Relaxed structures: GeO2

In GeO2, one Ge atom in 8 was replaced by Ga or In. All runs used one cell of 24 atoms, in which the atoms and the lattice relaxed.

GeO2 (Pnma), relaxed in r2SCAN (VASP):
{"group": "Pnma", "cell": {"a": 4.807, "b": 3.693, "c": 8.141}, "sites": [["Ge", "4c", 0.0869, 0.25, 0.132], ["O", "4c", 0.0101, 0.75, 0.0881], ["O", "4c", 0.0538, 0.75, 0.6668]]}

GeO2 (Pnma), relaxed in PBEsol (VASP):
{"group": "Pnma", "cell": {"a": 4.825, "b": 3.713, "c": 8.16}, "sites": [["Ge", "4c", 0.0856, 0.25, 0.1323], ["O", "4c", 0.0085, 0.75, 0.0878], ["O", "4c", 0.0553, 0.75, 0.6667]]}

Ga substituting for Ge in GeO2 (Pnma), 1 in 8, spin-polarized, relaxed in r2SCAN (VASP):
24
Lattice="-4.8118 3.6793 -0.0063 4.8118 3.6793 0.0063 -0.0104 -3.6793 -8.1791" pbc="T T T"
O -0.136 0.92 -7.48
O -0.029 -2.759 -7.445
Ge -0.44 -0.922 -7.098
Ge -0.44 2.762 -7.098
O -2.173 -0.945 -6.829
O 2.639 -0.895 -6.822
O 0.237 -0.89 -5.464
O 0.237 2.73 -5.464
Ge -2.847 2.741 -5.172
Ge 1.964 2.778 -5.166
O -2.448 0.92 -4.88
O 2.418 0.92 -4.87
O 2.369 2.72 -3.366
O -2.443 2.799 -3.372
Ga -1.962 0.92 -3.002
Ge 2.807 0.92 -3.021
O -0.159 0.92 -2.696
O -0.269 4.599 -2.731
O -2.589 4.599 -1.33
O 2.129 4.599 -1.271
Ge 0.492 0.92 -1.059
Ge 0.382 4.599 -1.087
O 0.067 2.752 -0.713
O 0.067 6.446 -0.713

Ga substituting for Ge in GeO2 (Pnma), 1 in 8, spin-polarized, relaxed in PBEsol (VASP):
24
Lattice="-4.8347 3.6968 -0.0058 4.8347 3.6968 0.0058 -0.0096 -3.6968 -8.1987" pbc="T T T"
O -0.02 -2.773 -7.465
O -0.12 0.924 -7.498
Ge -0.43 -0.926 -7.114
Ge -0.43 2.774 -7.114
O -2.169 -0.946 -6.841
O 2.666 -0.902 -6.835
O 0.252 -0.899 -5.478
O 0.252 2.747 -5.478
Ge -2.851 2.751 -5.185
Ge 1.983 2.794 -5.179
O -2.444 0.924 -4.88
O 2.44 0.924 -4.885
O 2.371 2.731 -3.377
O -2.464 2.814 -3.383
Ga -1.978 0.924 -2.994
Ge 2.811 0.924 -3.024
O -0.175 0.924 -2.707
O -0.285 4.621 -2.737
O -2.619 4.621 -1.334
O 2.129 4.621 -1.282
Ge 0.478 0.924 -1.069
Ge 0.387 4.621 -1.096
O 0.051 2.765 -0.716
O 0.051 6.477 -0.716

In substituting for Ge in GeO2 (Pnma), 1 in 8, spin-polarized, relaxed in r2SCAN (VASP):
24
Lattice="-4.8899 3.6965 -0.0319 4.8899 3.6965 0.0319 -0.0542 -3.6965 -8.2592" pbc="T T T"
O -0.295 0.924 -7.572
O -0.011 -2.772 -7.48
Ge -0.489 -0.928 -7.169
Ge -0.489 2.776 -7.169
O -2.225 -0.988 -6.908
O 2.665 -0.86 -6.876
O 0.213 -0.841 -5.545
O 0.213 2.689 -5.545
Ge -2.953 2.768 -5.277
Ge 1.937 2.777 -5.245
O -2.585 0.924 -5.03
O 2.451 0.924 -4.979
O -2.563 2.878 -3.475
O 2.326 2.667 -3.443
In -1.891 0.924 -2.997
Ge 2.799 0.924 -3.041
O 0.078 0.924 -2.681
O -0.343 4.621 -2.746
O -2.556 4.621 -1.32
Ge 0.293 4.621 -1.086
O 2.048 4.621 -1.135
Ge 0.599 0.924 -1.01
O 0.065 2.75 -0.692
O 0.065 6.491 -0.692

In substituting for Ge in GeO2 (Pnma), 1 in 8, spin-polarized, relaxed in PBEsol (VASP):
24
Lattice="-4.906 3.6998 -0.0062 4.906 3.6998 0.0062 -0.0104 -3.6998 -8.3385" pbc="T T T"
O -0.243 0.925 -7.657
O 0.076 -2.775 -7.549
Ge -0.431 -0.933 -7.238
Ge -0.431 2.783 -7.238
O -2.17 -0.99 -6.962
O 2.736 -0.86 -6.956
O 0.284 -0.833 -5.619
O 0.284 2.683 -5.619
Ge -2.893 2.772 -5.325
Ge 2.013 2.778 -5.319
O -2.509 0.925 -5.053
O 2.55 0.925 -5.032
O 2.303 2.667 -3.491
O -2.603 2.883 -3.497
Ge 2.809 0.925 -3.084
In -1.969 0.925 -2.971
O -0.349 4.625 -2.758
O 0.024 0.925 -2.694
O -2.583 4.625 -1.337
Ge 0.292 4.625 -1.097
O 2.04 4.625 -1.135
Ge 0.589 0.925 -1.023
O 0.026 2.742 -0.702
O 0.026 6.507 -0.702
